Relaxed structures: Y3ScO6

One point defect at a time was put into Y3ScO6: Sc-on-Y antisite (6-fold site); F interstitial. The perfect cell has 40 atoms. Its lattice was held, and the atoms relaxed.

Y3ScO6 (Cmc21), relaxed in r2SCAN+rVV10:
{"group": "Cmc2_1", "cell": {"a": 8.879, "b": 10.907, "c": 5.524}, "sites": [["O", "4a", 0, 0.2771, 0.7244], ["O", "4a", 0, 0.4832, 0.3322], ["O", "8b", 0.1558, 0.2474, 0.249], ["O", "8b", 0.1609, 0.0152, 0.7729], ["Sc", "4a", 0, 0.3387, 0.0685], ["Y", "4a", 0, 0.1029, 0.498], ["Y", "8b", 0.1996, 0.3876, 0.5524]]}

A neutral Sc-on-Y antisite (6-fold site) in Y3ScO6 (Cmc21), 40-atom cell, relaxed in r2SCAN:
40
Lattice="8.9081 0 0 -4.454 -5.47 -5.533 4.454 5.47 -5.533" pbc="T T T"
O 1.428 -0.165 -9.558
O 7.488 -0.137 -9.564
O 4.488 -0.195 -9.185
Y 8.921 1.151 -8.301
Y 2.685 -1.232 -8.011
Y 6.253 -1.243 -8.022
Sc 4.49 1.769 -7.932
O 9.035 3.099 -7.086
O 4.466 -2.447 -7.027
O 3.059 2.787 -7.029
O -1.37 -2.703 -6.936
O 1.4 -2.727 -6.932
O 5.873 2.762 -6.906
O 1.411 0.15 -6.801
O 7.468 0.173 -6.771
O 4.411 0.204 -6.414
Y 4.415 4.335 -5.552
Y 0.006 -1.141 -5.544
Y -1.828 -4.212 -5.262
Y 1.763 -4.247 -5.251
Y 2.614 1.291 -5.309
Y 6.211 1.197 -5.204
Sc 8.901 3.736 -5.172
Sc 4.464 -1.736 -5.117
O 0.013 -3.049 -4.305
O 4.409 2.414 -4.301
O 7.526 2.689 -4.162
O 10.282 2.739 -4.174
O 3.069 -2.74 -4.143
O 5.861 -2.722 -4.113
O 7.48 -0.245 -3.996
O 1.478 -0.134 -4.019
O 4.629 -0.214 -3.601
Y 8.877 1.107 -2.774
Sc 6.317 -1.29 -2.567
Y 2.717 -1.198 -2.441
Sc 4.471 1.726 -2.383
O 7.331 0.069 -1.315
O 1.352 0.162 -1.257
O 4.296 0.214 -0.868

A neutral Sc-on-Y antisite (6-fold site) in Y3ScO6 (Cmc21), 40-atom cell, relaxed in PBEsol:
40
Lattice="8.8447 0 0 -4.4224 -5.4345 -5.502 4.4224 5.4345 -5.502" pbc="T T T"
O 1.416 -0.166 -9.505
O 7.434 -0.141 -9.51
O 4.454 -0.193 -9.155
Y 8.857 1.143 -8.26
Y 2.671 -1.217 -7.962
Y 6.201 -1.228 -7.971
Sc 4.459 1.768 -7.883
O 8.971 3.083 -7.053
O 4.433 -2.43 -6.993
O 3.034 2.775 -6.976
O -1.363 -2.679 -6.888
O 1.393 -2.701 -6.883
O 5.834 2.752 -6.859
O 1.402 0.153 -6.763
O 7.417 0.176 -6.735
O 4.382 0.201 -6.4
Y 0.005 -1.133 -5.518
Y 4.386 4.308 -5.527
Y 2.604 1.273 -5.271
Y -1.806 -4.192 -5.226
Y 1.746 -4.225 -5.218
Y 6.162 1.184 -5.172
Sc 4.433 -1.736 -5.086
Sc 8.837 3.701 -5.141
O 0.011 -3.03 -4.285
O 4.379 2.399 -4.282
O 3.045 -2.731 -4.111
O 5.822 -2.712 -4.081
O 7.469 2.666 -4.13
O 10.211 2.711 -4.14
O 7.422 -0.244 -3.975
O 1.462 -0.139 -3.997
O 4.585 -0.21 -3.601
Y 8.815 1.1 -2.764
Sc 6.264 -1.277 -2.543
Y 2.702 -1.184 -2.426
Sc 4.439 1.727 -2.368
O 7.286 0.073 -1.308
O 1.348 0.164 -1.25
O 4.274 0.213 -0.882

A neutral Sc-on-Y antisite (6-fold site) in Y3ScO6 (Cmc21), 40-atom cell, relaxed in r2SCAN+rVV10:
40
Lattice="8.8794 0 0 -4.4397 -5.4535 -5.524 4.4397 5.4535 -5.524" pbc="T T T"
O 1.424 -0.169 -9.544
O 7.462 -0.143 -9.549
O 4.473 -0.188 -9.177
Y 8.891 1.149 -8.291
Y 2.678 -1.225 -7.995
Y 6.23 -1.237 -8.004
Sc 4.478 1.764 -7.92
O 9.009 3.089 -7.076
O 4.451 -2.445 -7.015
O 3.049 2.781 -7.013
O -1.366 -2.692 -6.921
O 1.397 -2.715 -6.916
O 5.856 2.757 -6.89
O 1.409 0.155 -6.792
O 7.444 0.178 -6.762
O 4.398 0.195 -6.411
Y 0.007 -1.138 -5.539
Y 4.402 4.321 -5.548
Y 2.609 1.285 -5.296
Y -1.819 -4.2 -5.249
Y 1.755 -4.237 -5.24
Y 6.189 1.192 -5.193
Sc 8.872 3.724 -5.166
Sc 4.448 -1.732 -5.11
O 0.011 -3.036 -4.297
O 4.395 2.411 -4.294
O 7.501 2.679 -4.151
O 10.248 2.726 -4.161
O 3.057 -2.736 -4.131
O 5.842 -2.717 -4.103
O 7.453 -0.248 -3.992
O 1.473 -0.14 -4.014
O 4.608 -0.207 -3.601
Y 8.848 1.105 -2.774
Sc 6.294 -1.286 -2.559
Y 2.71 -1.191 -2.436
Sc 4.458 1.723 -2.38
O 7.307 0.073 -1.315
O 1.351 0.166 -1.256
O 4.287 0.208 -0.872

A neutral F interstitial in Y3ScO6 (Cmc21), 40-atom cell, spin-polarized, relaxed in r2SCAN:
41
Lattice="8.9081 0 0 -4.454 -5.47 -5.533 4.454 5.47 -5.533" pbc="T T T"
O 1.262 -0.205 -9.586
O 7.365 -0.239 -9.531
O 4.414 -0.216 -9.153
F 2.237 1.715 -8.539
Y 8.791 1.028 -8.212
Y 2.563 -1.242 -8.058
Y 6.154 -1.317 -7.955
Sc 4.301 1.719 -7.907
O 4.302 -2.431 -7.116
O 8.944 3.004 -7.076
O -1.403 -2.818 -7.036
O 5.8 2.664 -6.968
O 1.363 -2.751 -6.885
O 7.4 0.099 -6.758
O 1.324 0.067 -6.694
O 3.099 2.87 -6.686
O 4.32 0.197 -6.406
Y -0.098 -1.183 -5.494
Y 4.349 4.306 -5.517
Y -1.881 -4.174 -5.245
Y 1.73 -4.248 -5.192
Sc 4.295 -1.657 -5.236
Y 2.594 1.245 -5.189
Y 6.167 1.223 -5.243
Sc 8.884 3.734 -5.157
O 6.06 -2.169 -4.803
O 0.016 -3.04 -4.271
O 4.425 2.387 -4.258
O 7.418 2.787 -4.254
O 3.171 -2.875 -4.088
O 10.186 2.65 -4.102
O 1.423 -0.238 -3.977
O 7.504 -0.058 -3.968
O 4.416 -0.21 -3.596
Y 8.885 1.123 -2.736
Y 6.278 -1.396 -2.617
Y 2.65 -1.297 -2.428
Sc 4.473 1.653 -2.364
O 7.341 0.134 -1.279
O 1.342 0.12 -1.232
O 4.302 0.162 -0.808

A neutral F interstitial in Y3ScO6 (Cmc21), 40-atom cell, spin-polarized, relaxed in PBEsol:
41
Lattice="8.8447 0 0 -4.4224 -5.4345 -5.502 4.4224 5.4345 -5.502" pbc="T T T"
O 1.256 -0.204 -9.532
O 7.319 -0.242 -9.474
O 4.387 -0.214 -9.12
F 2.22 1.703 -8.489
Y 8.725 1.021 -8.171
Y 2.553 -1.223 -8.008
Y 6.108 -1.304 -7.907
Sc 4.276 1.716 -7.86
O 4.275 -2.415 -7.081
O -1.383 -2.783 -6.982
O 8.876 2.987 -7.043
O 5.753 2.666 -6.909
O 1.367 -2.728 -6.837
O 1.314 0.07 -6.656
O 7.344 0.105 -6.722
O 3.066 2.847 -6.646
O 4.289 0.191 -6.388
Y -0.099 -1.176 -5.467
Y 4.323 4.28 -5.496
Y -1.863 -4.151 -5.213
Y 1.716 -4.235 -5.159
Sc 4.254 -1.656 -5.205
Y 2.58 1.224 -5.151
Y 6.117 1.205 -5.207
Sc 8.82 3.698 -5.128
O 6.015 -2.16 -4.774
O 0.017 -3.026 -4.252
O 4.391 2.375 -4.237
O 7.364 2.758 -4.215
O 3.136 -2.862 -4.054
O 10.118 2.628 -4.073
O 1.408 -0.24 -3.955
O 7.451 -0.065 -3.954
O 4.38 -0.2 -3.595
Y 8.816 1.113 -2.726
Y 6.228 -1.379 -2.599
Y 2.633 -1.276 -2.409
Sc 4.449 1.653 -2.348
O 7.291 0.129 -1.272
O 1.332 0.129 -1.226
O 4.271 0.158 -0.821

A neutral F interstitial in Y3ScO6 (Cmc21), 40-atom cell, spin-polarized, relaxed in r2SCAN+rVV10:
41
Lattice="8.8794 0 0 -4.4397 -5.4535 -5.524 4.4397 5.4535 -5.524" pbc="T T T"
O 1.265 -0.208 -9.575
O 7.346 -0.245 -9.516
O 4.409 -0.208 -9.155
F 2.231 1.698 -8.52
Y 8.762 1.026 -8.203
Y 2.566 -1.228 -8.039
Y 6.132 -1.31 -7.938
Sc 4.29 1.718 -7.893
O 4.291 -2.427 -7.104
O 8.915 2.99 -7.066
O -1.386 -2.795 -7.014
O 1.371 -2.739 -6.865
O 5.777 2.671 -6.943
O 1.319 0.07 -6.682
O 7.371 0.108 -6.749
O 3.081 2.861 -6.674
O 4.303 0.189 -6.411
Y -0.102 -1.181 -5.49
Y 4.339 4.292 -5.515
Y -1.871 -4.164 -5.235
Y 1.716 -4.245 -5.175
Sc 4.27 -1.659 -5.227
Y 2.59 1.234 -5.174
Y 6.141 1.214 -5.229
Sc 8.858 3.718 -5.15
O 6.035 -2.171 -4.791
O 0.012 -3.027 -4.262
O 4.411 2.389 -4.25
O 7.397 2.772 -4.236
O 3.151 -2.871 -4.072
O 10.157 2.638 -4.091
O 1.416 -0.243 -3.97
O 7.476 -0.064 -3.964
O 4.398 -0.199 -3.61
Y 8.851 1.122 -2.739
Y 6.252 -1.392 -2.612
Y 2.645 -1.284 -2.418
Sc 4.467 1.653 -2.36
O 7.312 0.136 -1.277
O 1.337 0.131 -1.232
O 4.286 0.154 -0.825
